Relaxed structures from a DFT study of Cr on Zn's site in ZnInGaO4 (R3m)

They can include metastable forms and reference structures, such as a clean host or a free molecule. Learned potentials proposed many of the starting structures, and made any amorphous part.

A periodic cell (CrGa9In9O36Zn8, charge +4), relaxed in r2SCAN:
63
Lattice="-4.966 -8.6013 0 4.966 -8.6013 0 -1.6553 -4.7785 8.5883" pbc="T T T"
Zn -0.026 -11.454 0.022
Zn -3.213 -5.696 0.061
Zn -1.64 -2.971 0.062
O -0.011 -15.59 0.269
O -3.556 -9.413 0.286
O 3.565 -9.395 0.265
O -1.676 -12.404 0.559
O 1.626 -12.408 0.574
O -0.032 -9.55 0.559
O -1.608 -6.689 0.573
O 1.621 -6.672 0.56
O 0.02 -3.867 0.574
O 0.005 -17.207 2.34
O -1.554 -14.384 2.333
O 1.748 -8.665 2.331
O 1.576 -14.391 2.37
O -3.319 -11.369 2.412
O 3.32 -11.369 2.368
O -1.744 -8.642 2.416
Ga -1.65 -12.422 2.517
Ga 1.648 -12.418 2.529
Ga 0.001 -9.561 2.518
Ga -1.661 -6.704 2.526
Ga 1.696 -6.714 2.498
Ga 0.009 -3.81 2.527
O 0.005 -11.47 2.578
O 0.015 -5.743 2.64
Ga -0.004 -15.323 2.739
Ga 3.334 -9.537 2.742
Ga -3.333 -9.543 2.779
O -3.205 -15.354 4.42
O -1.712 -12.472 4.447
O 0.014 -9.483 4.448
O 1.745 -12.476 4.478
O -5.009 -12.376 4.487
O -1.717 -6.675 4.488
O -1.605 -18.109 4.579
O -0.017 -15.362 4.576
O -3.373 -9.521 4.621
In 0.069 -5.774 5.324
In -0.01 -11.462 5.448
In 1.604 -14.366 5.56
In -1.665 -14.334 5.614
In -3.317 -11.48 5.616
In 3.311 -11.409 5.562
In -1.649 -8.588 5.617
In 1.649 -8.594 5.618
In -0.004 -17.2 5.794
O -3.38 -13.414 6.595
O 0.018 -13.351 6.606
O -1.63 -10.527 6.578
O 1.639 -10.544 6.608
O -0.005 -7.566 6.598
O -1.694 -16.224 6.67
O -4.994 -10.564 6.71
O -3.281 -7.594 6.711
O -1.643 -4.786 6.786
Zn -3.256 -13.326 8.543
Zn -1.651 -10.516 8.525
Zn -0.019 -7.724 8.546
Cr -1.647 -4.781 8.476
Zn -0.113 -13.309 8.553
Zn 1.538 -10.455 8.557

A periodic cell (CrGa9In9O36Zn8, charge +2, atomic moments summing to 1.8 μB), relaxed in r2SCAN:
63
Lattice="-4.966 -8.6013 0 4.966 -8.6013 0 -1.6553 -4.7785 8.5883" pbc="T T T"
Zn -3.262 -5.709 0.013
Zn -1.653 -2.924 0.015
Cr -0.001 -17.203 0.14
O -0.009 -15.429 0.462
O -1.659 -12.41 0.55
O -0.014 -9.561 0.549
O -3.428 -9.49 0.473
O 3.424 -9.478 0.46
O 1.644 -6.685 0.545
O 1.635 -12.414 0.559
O -1.643 -6.69 0.557
O 0.006 -3.836 0.557
O 0.004 -17.206 2.297
O -1.619 -14.35 2.422
O 1.627 -14.349 2.425
O 3.309 -11.436 2.423
O 1.687 -8.625 2.424
Ga -1.649 -12.422 2.517
Ga 1.654 -12.423 2.536
O 0.008 -11.472 2.538
O -3.314 -11.44 2.459
Ga 0.002 -9.562 2.517
O -1.681 -8.613 2.458
Ga -1.654 -6.685 2.531
Ga 1.661 -6.693 2.51
O 0.002 -5.735 2.525
Ga -0.002 -3.826 2.531
Ga 0.001 -15.284 2.594
Ga -3.299 -9.564 2.601
Ga 3.305 -9.562 2.596
O -3.288 -15.304 4.447
O -1.617 -18.144 4.49
O 0.007 -15.334 4.488
O 1.714 -12.458 4.495
O -5.006 -12.419 4.491
O -1.679 -12.442 4.456
O -3.353 -9.532 4.496
O 0.003 -9.528 4.456
O -1.681 -6.658 4.491
In -0.001 -11.466 5.503
In 0.009 -5.741 5.526
In -0.002 -17.201 5.645
In -1.662 -14.337 5.551
In 1.648 -14.342 5.597
In -3.32 -11.469 5.557
In 3.313 -11.459 5.599
In -1.658 -8.591 5.558
In 1.652 -8.594 5.552
O -1.673 -16.236 6.616
O -3.332 -13.386 6.603
O -0.004 -13.373 6.601
O -4.972 -10.525 6.648
O -1.656 -10.512 6.579
O 1.649 -10.511 6.603
O -3.304 -7.633 6.648
O -0.005 -7.623 6.605
O -1.652 -4.78 6.835
Zn -1.656 -10.514 8.547
Zn -1.663 -16.244 8.575
Zn -3.277 -13.349 8.558
Zn -0.055 -13.348 8.561
Zn 1.598 -10.481 8.563
Zn -0.011 -7.69 8.559

A periodic cell (CrGa9In9O36Zn8, atomic moments summing to 3.4 μB), relaxed in r2SCAN:
63
Lattice="-4.966 -8.6013 0 4.966 -8.6013 0 -1.6553 -4.7785 8.5883" pbc="T T T"
Cr -0.059 -17.183 0.174
O 0.07 -15.28 0.5
O -1.66 -12.405 0.548
O -0.022 -9.565 0.55
O 3.298 -9.621 0.5
O -3.364 -9.503 0.502
O 1.679 -6.701 0.538
O 1.634 -12.421 0.565
O -1.624 -6.683 0.559
O 0.008 -3.839 0.556
O -0.041 -17.191 2.273
Ga 0.017 -15.255 2.54
O -1.634 -14.334 2.452
O 1.667 -14.332 2.493
Ga -1.654 -12.414 2.515
Ga 1.653 -12.426 2.546
O 0.006 -11.471 2.526
O 3.309 -11.483 2.488
O -3.319 -11.449 2.478
Ga -3.308 -9.55 2.533
Ga -0.009 -9.561 2.518
Ga 3.274 -9.594 2.546
O -1.669 -8.595 2.49
O 1.659 -8.616 2.46
Ga -1.639 -6.678 2.537
Ga 1.668 -6.695 2.514
O 0.018 -5.738 2.508
Ga -0.001 -3.834 2.535
O -3.358 -9.529 4.449
O -1.629 -18.151 4.465
O -3.302 -15.296 4.46
O 0.005 -15.327 4.46
O -4.994 -12.434 4.498
O -1.67 -12.43 4.458
O 1.683 -12.441 4.507
O -0.002 -9.543 4.463
O -1.658 -6.658 4.499
In -1.663 -14.335 5.537
In -3.316 -11.465 5.535
In -0.004 -11.466 5.533
In -1.659 -8.595 5.537
In 1.649 -8.596 5.543
In -0.008 -17.201 5.597
In 1.652 -14.339 5.591
In 3.309 -11.469 5.597
In -0.001 -5.733 5.582
O -1.667 -16.24 6.607
O -3.315 -13.373 6.605
O -0.017 -13.383 6.601
O -4.957 -10.513 6.615
O -1.664 -10.506 6.586
O 1.651 -10.501 6.609
O -3.309 -7.655 6.616
O -0.006 -7.64 6.612
O -1.681 -4.774 6.794
Zn -3.307 -19.088 8.575
Zn -1.658 -16.247 8.57
Zn -3.298 -13.353 8.564
Zn -0.038 -13.387 8.566
Zn -4.896 -10.483 8.577
Zn -1.628 -10.519 8.558
Zn -3.316 -7.721 8.577
Zn -0.014 -7.653 8.573

A periodic cell (CrGa9In9O36Zn8, atomic moments summing to 2 μB), relaxed in r2SCAN:
63
Lattice="-4.966 -8.6013 0 4.966 -8.6013 0 -1.6553 -4.7785 8.5883" pbc="T T T"
Zn -3.253 -5.7 0
Zn -1.658 -2.936 0
Cr -0.044 -17.181 0.17
O 0.05 -15.29 0.487
O -1.66 -12.404 0.547
O -0.021 -9.562 0.547
O 3.324 -9.601 0.486
O -3.378 -9.509 0.489
O 1.67 -6.702 0.537
O 1.633 -12.414 0.563
O -1.633 -6.687 0.556
O 0.007 -3.845 0.554
O -0.03 -17.189 2.285
O -1.632 -14.335 2.446
Ga 0.014 -15.259 2.549
O 1.659 -14.333 2.476
Ga -1.653 -12.414 2.514
Ga 1.654 -12.423 2.543
O 0.006 -11.47 2.529
O 3.31 -11.472 2.471
O -3.318 -11.447 2.47
Ga -3.314 -9.553 2.544
Ga -0.007 -9.561 2.515
O -1.675 -8.603 2.479
O 1.665 -8.62 2.454
Ga -1.644 -6.683 2.532
Ga 1.667 -6.697 2.512
O 0.015 -5.741 2.507
Ga -0.001 -3.834 2.532
Ga 3.287 -9.585 2.551
O -1.626 -18.153 4.468
O -3.302 -15.296 4.457
O 0.009 -15.323 4.466
O -4.994 -12.432 4.494
O -1.672 -12.433 4.456
O 1.691 -12.444 4.504
O -3.354 -9.533 4.459
O -0.001 -9.54 4.46
O -1.662 -6.66 4.494
In -1.661 -14.337 5.543
In -3.316 -11.467 5.546
In -0.003 -11.466 5.529
In -1.658 -8.595 5.548
In 1.652 -8.596 5.546
In -0.006 -17.2 5.611
In 1.658 -14.339 5.606
In 3.315 -11.47 5.61
In -0.004 -5.732 5.583
O -1.668 -16.239 6.609
O -3.313 -13.378 6.604
O -0.015 -13.379 6.598
O -4.954 -10.512 6.625
O -1.66 -10.51 6.586
O 1.648 -10.5 6.605
O -3.307 -7.656 6.624
O -0.002 -7.641 6.609
O -1.673 -4.771 6.798
Zn -1.659 -16.245 8.572
Zn -3.299 -13.355 8.564
Zn -0.037 -13.383 8.564
Zn -1.638 -10.523 8.559
Zn 1.638 -10.482 8.572
Zn -0.015 -7.665 8.57

A periodic cell (CrGa9In9O36Zn8, charge +1, atomic moments summing to 2.7 μB), relaxed in r2SCAN:
63
Lattice="-4.966 -8.6013 0 4.966 -8.6013 0 -1.6553 -4.7785 8.5883" pbc="T T T"
Zn -3.258 -5.698 0.001
Zn -1.66 -2.931 0.001
Cr -0.038 -17.178 0.158
O 0.047 -15.272 0.497
O 3.322 -9.608 0.497
O -3.371 -9.525 0.504
O 1.665 -6.696 0.546
O -1.659 -12.402 0.551
O 1.633 -12.411 0.568
O -0.021 -9.566 0.55
O -1.633 -6.686 0.559
O 0.007 -3.846 0.559
O -0.029 -17.184 2.28
Ga 0.014 -15.248 2.549
O -1.637 -14.335 2.458
O 1.665 -14.333 2.48
Ga -1.654 -12.415 2.515
Ga 1.655 -12.423 2.546
O -3.32 -11.454 2.487
O 0.007 -11.472 2.542
O 3.314 -11.478 2.481
Ga -3.308 -9.558 2.539
Ga -0.007 -9.562 2.515
Ga 3.282 -9.589 2.548
O -1.672 -8.6 2.486
O 1.665 -8.617 2.458
Ga -1.643 -6.681 2.536
Ga 1.664 -6.695 2.518
O 0.013 -5.742 2.53
Ga -0.001 -3.838 2.536
O -1.625 -18.154 4.462
O -3.299 -15.299 4.463
O 0.012 -15.32 4.463
O -4.994 -12.43 4.5
O -1.67 -12.433 4.458
O 1.69 -12.444 4.504
O -3.352 -9.533 4.451
O -0.001 -9.541 4.457
O -1.665 -6.662 4.5
In -1.656 -14.335 5.537
In -3.314 -11.466 5.537
In -0.003 -11.466 5.517
In -1.658 -8.6 5.537
In 1.654 -8.601 5.536
In -0.004 -17.201 5.589
In 1.653 -14.337 5.603
In 3.312 -11.465 5.602
In -0.003 -5.732 5.572
O -1.665 -16.241 6.599
O -3.315 -13.379 6.603
O -0.014 -13.376 6.603
O -4.954 -10.509 6.619
O -1.66 -10.51 6.583
O 1.645 -10.502 6.602
O -3.307 -7.657 6.618
O -0.003 -7.642 6.603
O -1.676 -4.765 6.778
Zn -1.657 -16.247 8.562
Zn -3.304 -13.359 8.567
Zn -0.034 -13.383 8.573
Zn -1.643 -10.521 8.553
Zn 1.638 -10.482 8.572
Zn -0.015 -7.663 8.567

A periodic cell (CrGa9In9O36Zn8, charge +3, atomic moments summing to 0.9 μB), relaxed in r2SCAN:
63
Lattice="-4.966 -8.6013 0 4.966 -8.6013 0 -1.6553 -4.7785 8.5883" pbc="T T T"
Cr -4.952 -8.619 0.043
Zn -3.254 -5.71 0.056
Zn -1.652 -2.934 0.052
O -3.489 -9.441 0.313
O -0.038 -15.51 0.419
O 3.474 -9.405 0.382
O -1.658 -12.415 0.553
O 1.623 -12.408 0.563
O -0.01 -9.555 0.553
O -1.622 -6.688 0.562
O 1.634 -6.677 0.554
O 0.012 -3.851 0.562
O 0.035 -17.24 2.305
O -1.592 -14.364 2.39
O 1.607 -14.368 2.385
O -3.314 -11.394 2.411
O 3.313 -11.406 2.376
O -1.721 -8.635 2.418
O 1.718 -8.644 2.386
Ga -1.649 -12.423 2.514
Ga 1.649 -12.421 2.53
Ga 0.004 -9.559 2.515
Ga -1.658 -6.697 2.526
Ga 1.675 -6.702 2.504
Ga 0.004 -3.816 2.526
Ga 0 -15.317 2.632
O 0.006 -11.469 2.569
O 0.005 -5.736 2.588
Ga -3.305 -9.561 2.737
Ga 3.327 -9.551 2.656
O -3.254 -15.329 4.432
O -1.708 -12.448 4.446
O -0.002 -9.497 4.449
O -1.604 -18.135 4.524
O 0.004 -15.359 4.509
O 1.736 -12.468 4.481
O -5.007 -12.391 4.488
O -1.702 -6.672 4.489
O -3.357 -9.53 4.587
In 0.037 -5.756 5.425
In -0.007 -11.464 5.463
In 1.625 -14.351 5.581
In -1.664 -14.338 5.558
In -3.321 -11.48 5.608
In 3.31 -11.439 5.596
In -1.649 -8.585 5.609
In 1.65 -8.592 5.574
In -0.01 -17.198 5.725
O -1.686 -16.225 6.636
O -3.355 -13.405 6.597
O -0.005 -13.363 6.588
O -1.639 -10.521 6.583
O 1.636 -10.519 6.597
O -0.003 -7.59 6.607
O -4.987 -10.541 6.694
O -3.298 -7.607 6.69
O -1.667 -4.768 6.84
Zn -3.247 -13.334 8.546
Zn -0.07 -13.326 8.548
Zn -1.651 -10.515 8.538
Zn -1.673 -16.233 8.585
Zn 1.584 -10.482 8.557
Zn -0.007 -7.72 8.557

A periodic cell (CrGa25In25O100Zn24, charge +2, atomic moments summing to 1.8 μB), relaxed in r2SCAN:
175
Lattice="-8.2766 -4.7785 8.5883 0 9.557 8.5883 -8.2766 4.7785 -8.5883" pbc="T T T"
Cr -8.272 4.78 -8.46
O -8.273 4.779 -6.283
Ga -9.934 3.819 -5.97
Ga -6.608 3.818 -5.977
Ga -8.269 6.699 -5.975
O -9.888 3.846 -4.08
O -6.661 3.847 -4.082
O -8.274 6.642 -4.082
In -13.236 1.915 -3.052
In -9.926 1.906 -2.997
In -6.624 1.906 -3.003
In -3.315 1.915 -3.046
In -11.587 4.785 -2.999
In -4.962 4.785 -3.003
In -9.936 7.643 -3.001
In -6.613 7.645 -3
In -8.276 10.506 -3.048
In -8.273 4.778 -2.91
O -11.585 2.867 -1.972
O -4.966 2.868 -1.971
O -8.275 8.6 -1.972
O -8.274 2.849 -1.939
O -9.944 5.742 -1.94
O -6.604 5.743 -1.939
Zn -13.182 0.025 -0.024
Zn -3.369 0.026 -0.015
Zn -14.843 2.907 -0.019
Zn -11.571 2.875 0.004
Zn -8.275 2.855 0.038
Zn -4.98 2.876 0.002
Zn -1.707 2.907 -0.015
Zn -9.94 5.74 0.038
Zn -6.608 5.741 0.037
Zn -8.275 8.585 0.003
Zn -9.937 11.404 -0.011
Zn -6.61 11.407 -0.022
O -13.246 1.907 0.555
O -9.94 1.893 0.56
O -6.61 1.894 0.563
O -3.307 1.911 0.556
O -11.605 4.779 0.561
O -8.274 4.779 0.557
O -4.945 4.779 0.562
O -9.941 7.663 0.561
O -6.609 7.663 0.561
O -8.27 10.518 0.554
O -3.273 -0.025 2.44
O -1.614 2.849 2.44
O -14.929 2.853 2.448
O -9.933 11.51 2.436
Ga -11.582 -0.967 2.531
Ga -8.275 -0.961 2.534
Ga -4.966 -0.968 2.531
O -13.27 -0.022 2.451
O -9.935 -0.01 2.511
O -6.614 -0.01 2.516
Ga -13.245 1.908 2.527
Ga -9.933 1.906 2.528
Ga -6.616 1.906 2.53
Ga -3.302 1.907 2.528
O -11.596 2.861 2.503
O -8.275 2.862 2.497
O -4.952 2.86 2.509
Ga -14.903 4.787 2.531
Ga -11.591 4.778 2.529
Ga -8.275 4.778 2.528
Ga -4.958 4.778 2.53
Ga -1.644 4.786 2.531
O -13.25 5.734 2.513
O -9.934 5.736 2.495
O -6.615 5.736 2.498
O -3.297 5.734 2.514
Ga -13.245 7.648 2.532
Ga -9.933 7.65 2.529
Ga -3.304 7.648 2.534
Ga -6.617 7.651 2.528
O -11.59 8.61 2.513
O -8.275 8.614 2.505
O -4.958 8.61 2.513
Ga -11.596 10.516 2.531
Ga -8.274 10.519 2.527
Ga -4.952 10.516 2.531
O -6.615 11.507 2.45
O -8.277 -0.951 4.487
O -11.609 -0.944 4.478
O -4.938 -0.943 4.476
O -13.266 1.899 4.466
O -9.936 1.915 4.473
O -6.616 1.914 4.474
O -3.282 1.895 4.465
O -14.899 4.752 4.478
O -11.585 4.773 4.473
O -8.277 4.779 4.471
O -4.965 4.774 4.474
O -1.652 4.75 4.477
O -13.237 7.643 4.485
O -9.927 7.647 4.473
O -6.626 7.648 4.473
O -3.313 7.644 4.488
O -11.561 10.529 4.475
O -8.278 10.542 4.465
O -4.987 10.527 4.478
In -9.932 0.012 5.544
In -6.618 0.011 5.542
In -11.584 2.869 5.547
In -8.276 2.872 5.546
In -4.966 2.868 5.544
In -13.232 5.728 5.541
In -9.927 5.732 5.547
In -6.625 5.732 5.546
In -3.317 5.727 5.544
In -11.576 8.596 5.54
In -8.276 8.598 5.545
In -4.976 8.597 5.543
In -8.275 -2.847 5.577
In -14.88 8.592 5.572
In -1.672 8.591 5.58
O -9.935 -1.907 6.619
O -6.613 -1.906 6.618
O -11.581 0.963 6.618
O -8.275 0.96 6.607
O -4.969 0.963 6.616
O -13.233 3.825 6.617
O -9.931 3.823 6.611
O -6.62 3.823 6.608
O -3.317 3.822 6.616
O -14.895 6.684 6.615
O -11.583 6.688 6.606
O -8.276 6.689 6.61
O -4.969 6.688 6.607
O -1.655 6.681 6.622
O -9.929 9.548 6.616
O -6.624 9.549 6.617
O -13.235 9.559 6.613
O -3.317 9.559 6.619
Zn -11.574 0.971 8.589
Zn -8.274 0.992 8.568
Zn -4.975 0.97 8.587
Zn -13.222 3.827 8.589
Zn -9.923 3.828 8.576
Zn -6.626 3.826 8.571
Zn -3.327 3.825 8.587
Zn -11.555 6.673 8.567
Zn -8.275 6.681 8.575
Zn -4.996 6.671 8.568
Zn -9.925 9.538 8.589
Zn -6.627 9.54 8.588
O -8.274 -3.007 9.049
O -15.015 8.671 9.05
O -1.532 8.676 9.046
O -9.907 0.004 9.151
O -6.642 0.002 9.151
O -11.573 2.875 9.157
O -8.274 2.879 9.162
O -4.978 2.875 9.155
O -9.922 5.73 9.162
O -6.629 5.727 9.162
O -13.228 5.754 9.151
O -3.324 5.752 9.15
O -11.598 8.581 9.15
O -8.275 8.587 9.156
O -4.956 8.579 9.151
O -8.273 0.978 11.138
Ga -8.274 2.882 11.132
O -9.926 3.825 11.127
O -6.623 3.824 11.132
Ga -9.918 5.727 11.133
Ga -6.633 5.726 11.131
O -11.566 6.679 11.135
O -8.275 6.685 11.128
O -4.983 6.678 11.14
O -8.278 2.903 13.12
O -9.901 5.716 13.122
O -6.652 5.718 13.119
O -8.272 4.779 15.43

A periodic cell (CrGa25In25O100Zn24, charge +1, atomic moments summing to 2.7 μB), relaxed in r2SCAN:
175
Lattice="-8.2766 -4.7785 8.5883 0 9.557 8.5883 -8.2766 4.7785 -8.5883" pbc="T T T"
Cr -8.315 4.804 -8.418
O -8.308 4.799 -6.309
Ga -9.963 3.789 -6.037
Ga -6.621 3.821 -6.042
Ga -8.264 6.736 -6.037
O -9.895 3.84 -4.123
O -6.669 3.85 -4.127
O -8.273 6.65 -4.123
In -13.24 1.913 -3.042
In -9.928 1.906 -3.03
In -6.625 1.911 -3.031
In -3.313 1.913 -3.038
In -11.583 4.779 -3.027
In -8.276 4.778 -2.971
In -4.968 4.781 -3.031
In -9.93 7.641 -3.027
In -6.615 7.644 -3.03
In -8.276 10.509 -3.042
O -11.576 2.869 -1.978
O -8.276 2.859 -1.963
O -4.975 2.872 -1.98
O -9.934 5.735 -1.96
O -6.615 5.737 -1.963
O -8.273 8.59 -1.977
Zn -13.226 0.015 -0.011
Zn -14.837 2.923 -0.019
Zn -11.568 2.87 -0.004
Zn -8.268 2.857 0.01
Zn -4.961 2.863 -0.007
Zn -9.929 5.731 0.013
Zn -6.609 5.731 0.01
Zn -11.594 8.584 -0.002
Zn -8.271 8.58 -0.003
Zn -9.948 11.388 -0.019
Zn -6.627 11.44 -0.011
O -13.233 1.914 0.561
O -9.928 1.902 0.561
O -6.609 1.901 0.56
O -3.29 1.899 0.554
O -11.588 4.777 0.562
O -8.269 4.774 0.557
O -4.951 4.772 0.56
O -9.932 7.645 0.563
O -6.611 7.645 0.562
O -8.274 10.499 0.562
Ga -11.588 -0.961 2.531
Ga -8.279 -0.959 2.535
Ga -4.975 -0.967 2.531
O -13.262 -0.01 2.485
O -9.936 -0.004 2.517
O -6.621 -0.005 2.517
O -3.301 -0.018 2.467
Ga -13.237 1.912 2.532
Ga -9.928 1.909 2.532
Ga -6.615 1.908 2.53
Ga -3.302 1.906 2.527
O -14.893 2.877 2.497
O -11.585 2.863 2.513
O -8.27 2.862 2.512
O -4.952 2.859 2.507
O -1.637 2.869 2.468
Ga -14.892 4.796 2.535
Ga -11.582 4.777 2.534
Ga -8.271 4.775 2.532
Ga -4.96 4.774 2.53
Ga -1.65 4.793 2.531
O -13.234 5.736 2.524
O -9.926 5.73 2.514
O -6.614 5.73 2.512
O -3.307 5.736 2.518
Ga -13.243 7.646 2.541
Ga -9.928 7.641 2.534
Ga -6.617 7.642 2.532
Ga -3.309 7.649 2.535
O -11.585 8.593 2.524
O -8.272 8.6 2.514
O -4.965 8.606 2.517
Ga -11.599 10.499 2.535
Ga -8.275 10.506 2.532
Ga -4.962 10.514 2.532
O -9.938 11.459 2.498
O -6.623 11.488 2.486
O -11.599 -0.953 4.48
O -8.277 -0.96 4.49
O -4.949 -0.951 4.476
O -13.246 1.905 4.477
O -9.929 1.912 4.482
O -6.614 1.913 4.48
O -3.29 1.899 4.468
O -14.898 4.775 4.485
O -11.585 4.776 4.485
O -8.273 4.776 4.483
O -4.964 4.771 4.48
O -1.651 4.762 4.477
O -9.929 7.644 4.485
O -6.621 7.642 4.483
O -3.306 7.649 4.49
O -13.25 7.65 4.496
O -11.584 10.515 4.485
O -8.274 10.518 4.478
O -4.974 10.52 4.48
In -6.617 0.006 5.546
In -3.314 5.728 5.546
In -8.275 -2.861 5.598
In -9.931 0.006 5.552
In -11.582 2.869 5.559
In -8.273 2.869 5.559
In -4.961 2.864 5.553
In -13.237 5.734 5.555
In -9.928 5.731 5.56
In -6.621 5.73 5.559
In -14.901 8.603 5.595
In -11.585 8.596 5.555
In -8.275 8.595 5.559
In -4.971 8.597 5.552
In -1.659 8.598 5.598
O -9.939 -1.906 6.623
O -6.604 -1.902 6.611
O -11.589 0.955 6.615
O -8.271 0.954 6.616
O -4.958 0.955 6.615
O -13.243 3.823 6.617
O -9.929 3.822 6.621
O -6.615 3.819 6.619
O -3.306 3.816 6.615
O -14.903 6.687 6.623
O -11.588 6.69 6.62
O -8.274 6.688 6.621
O -4.962 6.686 6.616
O -1.654 6.67 6.611
O -13.244 9.562 6.623
O -9.933 9.556 6.617
O -6.621 9.558 6.616
O -3.317 9.56 6.625
Zn -9.944 -1.872 8.581
Zn -11.583 0.968 8.584
Zn -8.268 0.981 8.583
Zn -4.955 0.971 8.586
Zn -13.234 3.827 8.587
Zn -9.927 3.828 8.59
Zn -6.624 3.825 8.588
Zn -11.577 6.683 8.586
Zn -8.279 6.682 8.59
Zn -4.982 6.67 8.583
Zn -9.932 9.546 8.587
Zn -6.629 9.546 8.585
Zn -3.345 9.546 8.583
O -8.218 -2.843 9.099
O -1.637 8.537 9.1
O -14.96 8.631 9.105
O -9.919 0.018 9.152
O -6.616 0.026 9.157
O -11.583 2.874 9.156
O -8.276 2.877 9.166
O -4.973 2.871 9.16
O -13.245 5.747 9.153
O -9.932 5.734 9.165
O -6.63 5.729 9.165
O -3.329 5.717 9.157
O -11.601 8.596 9.152
O -8.28 8.594 9.155
O -4.972 8.581 9.152
O -8.272 0.971 11.125
Ga -8.276 2.881 11.135
O -9.931 3.824 11.118
O -6.62 3.822 11.124
Ga -9.924 5.73 11.136
Ga -6.632 5.727 11.135
O -11.579 6.685 11.12
O -8.277 6.688 11.118
O -4.977 6.678 11.124
O -8.278 2.901 13.107
O -9.909 5.721 13.107
O -6.651 5.719 13.107
O -8.297 4.793 15.391

A periodic cell (CrGa25In25O100Zn24, charge +3, atomic moments summing to 0.9 μB), relaxed in r2SCAN:
175
Lattice="-8.2766 -4.7785 8.5883 0 9.557 8.5883 -8.2766 4.7785 -8.5883" pbc="T T T"
O -8.245 4.737 -6.251
Ga -9.914 3.827 -5.88
Ga -8.275 6.663 -5.922
Ga -6.625 3.82 -5.802
O -6.664 3.844 -3.965
O -9.88 3.85 -4.017
O -8.278 6.618 -4.044
In -13.237 1.921 -3.063
In -3.326 1.92 -3.064
In -8.283 10.504 -3.056
In -9.929 1.902 -2.959
In -11.597 4.789 -2.963
In -9.944 7.644 -2.982
In -6.617 7.644 -2.982
In -6.63 1.893 -2.926
In -4.956 4.793 -2.927
In -8.285 4.784 -2.812
O -11.604 2.861 -1.956
O -8.281 8.61 -1.964
O -8.287 2.838 -1.892
O -4.95 2.856 -1.939
O -9.964 5.755 -1.904
O -6.604 5.76 -1.896
Zn -3.407 0.049 -0.044
Zn -13.136 0.055 -0.043
Zn -14.835 2.914 -0.026
Zn -11.574 2.88 0.017
Zn -4.982 2.877 0.033
Zn -1.729 2.916 -0.036
Zn -8.282 8.577 0.009
Zn -6.612 11.346 -0.036
Zn -9.943 11.38 -0.02
Cr -8.268 14.318 0.001
Zn -8.282 2.85 0.083
Zn -9.951 5.745 0.072
Zn -6.611 5.746 0.079
O -13.255 1.909 0.561
O -9.956 1.884 0.57
O -6.609 1.885 0.569
O -3.302 1.908 0.564
O -11.62 4.779 0.568
O -8.282 4.781 0.563
O -4.94 4.781 0.568
O -9.949 7.674 0.569
O -6.613 7.677 0.571
O -8.279 10.518 0.559
O -13.332 -0.048 2.405
O -3.234 -0.042 2.42
O -14.961 2.831 2.419
O -1.591 2.827 2.429
O -9.932 11.548 2.403
O -6.624 11.563 2.4
Ga -11.6 -0.969 2.537
Ga -8.278 -0.956 2.53
Ga -4.957 -0.968 2.534
O -9.95 -0.015 2.518
O -6.607 -0.015 2.512
Ga -13.264 1.898 2.536
Ga -9.944 1.903 2.535
Ga -6.616 1.903 2.534
Ga -3.292 1.9 2.535
O -11.616 2.852 2.511
O -8.28 2.858 2.49
O -4.944 2.853 2.508
Ga -14.915 4.781 2.533
Ga -11.6 4.775 2.532
Ga -8.28 4.779 2.535
Ga -4.958 4.776 2.534
Ga -1.641 4.778 2.534
O -13.263 5.729 2.512
O -9.943 5.739 2.493
O -6.617 5.739 2.492
O -3.293 5.728 2.509
Ga -13.245 7.645 2.527
Ga -3.312 7.645 2.529
Ga -9.936 7.657 2.532
Ga -6.622 7.658 2.534
O -11.594 8.619 2.516
O -8.279 8.633 2.514
O -4.963 8.621 2.521
Ga -11.6 10.524 2.534
Ga -8.277 10.536 2.536
Ga -4.96 10.526 2.536
O -11.642 -0.924 4.48
O -8.278 -0.925 4.479
O -4.93 -0.929 4.478
O -13.285 1.876 4.471
O -9.941 1.92 4.474
O -6.621 1.918 4.474
O -3.278 1.886 4.47
O -14.903 4.738 4.477
O -1.661 4.74 4.48
O -11.59 4.772 4.473
O -8.281 4.778 4.471
O -4.972 4.772 4.474
O -13.223 7.632 4.478
O -9.928 7.646 4.473
O -6.636 7.645 4.474
O -3.337 7.628 4.479
O -11.546 10.54 4.476
O -5.022 10.543 4.48
O -8.274 10.568 4.471
In -8.283 -2.812 5.53
In -9.94 0.021 5.54
In -6.62 0.022 5.547
In -11.592 2.869 5.543
In -4.971 2.869 5.544
In -13.233 5.72 5.539
In -3.329 5.72 5.549
In -14.858 8.578 5.519
In -11.571 8.597 5.535
In -8.283 8.6 5.541
In -4.991 8.595 5.534
In -1.707 8.578 5.528
In -8.281 2.875 5.552
In -9.932 5.731 5.551
In -6.632 5.73 5.551
O -9.94 -1.902 6.604
O -6.626 -1.907 6.613
O -11.571 0.975 6.635
O -8.281 0.962 6.607
O -4.981 0.969 6.627
O -13.236 3.827 6.622
O -9.938 3.824 6.61
O -6.625 3.823 6.61
O -3.326 3.825 6.623
O -14.901 6.695 6.608
O -11.591 6.691 6.606
O -8.283 6.69 6.61
O -4.975 6.689 6.607
O -1.662 6.695 6.619
O -9.933 9.54 6.626
O -6.631 9.53 6.633
O -13.243 9.557 6.6
O -3.327 9.557 6.598
Zn -11.566 0.974 8.607
Zn -8.28 0.996 8.563
Zn -4.989 0.975 8.599
Zn -13.22 3.822 8.593
Zn -9.925 3.829 8.569
Zn -6.632 3.829 8.567
Zn -3.338 3.829 8.594
Zn -11.555 6.67 8.561
Zn -8.279 6.678 8.569
Zn -5.003 6.671 8.562
Zn -9.925 9.531 8.599
Zn -6.63 9.528 8.606
O -15.087 8.724 8.848
O -1.487 8.747 8.945
O -8.3 -3.088 8.997
O -9.901 -0.006 9.157
O -6.656 -0.004 9.155
O -11.571 2.88 9.162
O -8.278 2.881 9.167
O -4.988 2.88 9.161
O -9.926 5.73 9.168
O -6.634 5.728 9.168
O -13.227 5.754 9.158
O -3.329 5.761 9.156
O -11.605 8.576 9.158
O -8.281 8.578 9.162
O -4.948 8.576 9.158
Ga -8.279 2.882 11.127
Ga -9.921 5.727 11.129
Ga -6.636 5.728 11.127
O -8.279 0.98 11.153
O -9.931 3.824 11.153
O -6.626 3.824 11.162
O -11.571 6.679 11.157
O -8.278 6.687 11.154
O -4.989 6.679 11.156
O -8.282 2.908 13.13
O -9.904 5.717 13.125
O -6.66 5.718 13.127
O -8.307 4.808 15.408
